Mg2Cr3FeO8 (C2/m)

The starting structure is that of Zn2Cr3FeO8 (R-3m), with Zn replaced by Mg.

VASP relaxed the atoms and the lattice in PBE+U, with PBE PAW potentials (O, Mg, Cr_pv, Fe_pv), a 520 eV cutoff, Gaussian smearing of 0.05 eV, U = 3.7 eV on Cr d, U = 5.3 eV on Fe d and 5×5×5 k-points along the computed cell's own vectors. r2SCAN was run once at that geometry, with no U, from the same starting spins. Its potential for Cr has the 3p shell in the core. The spins are collinear and spin–orbit coupling is left out, so no moment has an orbital part. An atom's moment is the part within a sphere round it, so the atoms' moments needn't add up to the cell's. In a test, such moments on V to Ni lay typically 0.2 to 0.4 μB from measured ordered moments. In a test, a search of spin orders like the one below ended with antiparallel spins for three in four known antiferromagnets, and with parallel ones for seven in eight ferromagnets.

Computing times, on virtual CPUs of a shared server
Method | k-points | Work | Runs | Total CPU time
PBE+U (VASP) | 5×5×5 | 1 cell of 14 atoms, relaxed | 7 | 4 h
r2SCAN (VASP) | 5×5×5 | 1 cell of 14 atoms, fixed geometry | 1 | 32 min
A total includes any relaxation, mostly from another method's geometry, and further runs for band edges, spin states, other properties or references, whose cells and meshes can differ.

The relaxed crystal lies within 0.1 Å of the higher symmetry R-3m. In a test of crystals so near a higher symmetry, about one in twenty had stopped over 1 meV per atom short of its minimum. The PBE+U formation energy is against the pure elements, each relaxed by the same method but with no U on Cr or Fe. It includes the fitted corrections of Wang et al. (2021) that the Materials Project uses: −0.687 eV for each O, −1.999 eV for each Cr and −2.256 eV for each Fe. In a test on known compounds, such values lay typically 0.05 eV per atom from measured enthalpies, and over 0.18 in one case of ten. It doesn't show whether the crystal is stable against other compounds.

The crystal is monoclinic (C2/m). Its 14-atom cell in extended XYZ format, in Å:
14
Lattice="3.0086 1.7189 4.8978 -3.0086 1.7189 4.8978 0 -3.4622 4.9064" pbc="T T T"
O 0 -0.009 10.873
O 0 -0.015 3.829
O -1.376 -0.812 8.633
O 1.376 -0.812 8.633
O 0 1.574 8.646
O 1.376 0.787 6.069
O -1.376 0.787 6.069
O 0 -1.599 6.056
Mg 0 -0.005 1.829
Mg 0 -0.019 12.873
Cr -1.504 -0.872 4.902
Cr 1.504 -0.872 4.902
Cr 0 1.719 4.898
Fe 0 -0.012 7.351

Spin moments in μB, in the same order of atoms:
PBE+U: 0.01 0.01 0.09 0.09 0.11 0.09 0.09 0.11 0.00 0.00 −2.94 −2.94 2.92 4.30
r2SCAN: 0.00 0.00 0.11 0.11 0.11 0.11 0.11 0.11 0.00 0.00 −2.86 −2.86 2.85 4.14

Property | Method and value
Net spin moment of the 14-atom cell | PBE+U gives 2.00 μB, r2SCAN gives 2.00 μB
Formation energy | PBE+U gives −2.504 eV/atom
Volume | PBE+U gives 10.91 Å³ per atom

In PBE+U the state given has antiparallel spins that don't cancel, and a gap at the computed k-points. Its spins started with sizes of 4 μB on Cr and 5 μB on Fe. The crystal was first relaxed from a start with parallel spins, and two other patterns of signs were then tried at that geometry. The lower lay 21 meV per atom of Cr or Fe below the first state, so it was relaxed in its turn and is the one given. The first had parallel spins, with a net moment of 14.00 μB for this cell. An order that wasn't tried may lie lower. The relaxation kept the symmetry of the atoms and their starting spins. Any distortions of under 0.02 Å were then averaged out. The crystal started in the space group R-3m and ended in C2/m. That change may belong to this one state at 0 K, and need not be seen in a sample.